Relaxed structures: InScN2

A uniaxial stress strained InScN2 along [1-100]. Positive strain is tensile. The atoms and the rest of the lattice relaxed, so that the only stress is the imposed one.

InScN2 (P3m1), -2% uniaxial strain along [1-100], relaxed in PBEsol (VASP):
{"group": "Cm", "cell": {"a": 6.002, "b": 3.564, "c": 5.502, "beta": 90.07}, "sites": [["In", "2a", 0.1648, 0.5, 0.9994], ["N", "2a", 0.0024, 0, 0.873], ["N", "2a", 0.1645, 0.5, 0.3949], ["Sc", "2a", 0.0016, 0, 0.4927]]}

InScN2 (P3m1), -1% uniaxial strain along [1-100], relaxed in PBEsol (VASP):
{"group": "Cm", "cell": {"a": 6.063, "b": 3.549, "c": 5.483, "beta": 90.03}, "sites": [["In", "2a", 0.1658, 0.5, 0.9986], ["N", "2a", 0.0012, 0, 0.8737], ["N", "2a", 0.1657, 0.5, 0.3957], ["Sc", "2a", 0.0007, 0, 0.492]]}

InScN2 (P3m1), +1% uniaxial strain along [1-100], relaxed in PBEsol (VASP):
{"group": "Cm", "cell": {"a": 6.186, "b": 3.524, "c": 5.435, "beta": 90.03}, "sites": [["In", "2a", 0.3325, 0, 0.9966], ["N", "2a", 0.0011, 0, 0.8755], ["N", "2a", 0.3324, 0, 0.3977], ["Sc", "2a", 0.0007, 0, 0.4901]]}

InScN2 (P3m1), +2% uniaxial strain along [1-100], relaxed in PBEsol (VASP):
{"group": "Cm", "cell": {"a": 6.247, "b": 3.515, "c": 5.405, "beta": 90.05}, "sites": [["In", "2a", 0.3317, 0, 0.9954], ["N", "2a", 0.0022, 0, 0.8766], ["N", "2a", 0.3315, 0, 0.399], ["Sc", "2a", 0.0012, 0, 0.489]]}

InScN2 (P3m1), +2% uniaxial strain along [1-100], other dimensions held, relaxed in PBEsol (VASP):
{"group": "Cm", "cell": {"a": 6.247, "b": 3.536, "c": 5.46, "beta": 90.0}, "sites": [["In", "2a", 0.3321, 0, 0.0034], ["N", "2a", 0.0016, 0, 0.1246], ["N", "2a", 0.332, 0, 0.6022], ["Sc", "2a", 0.0009, 0, 0.5098]]}
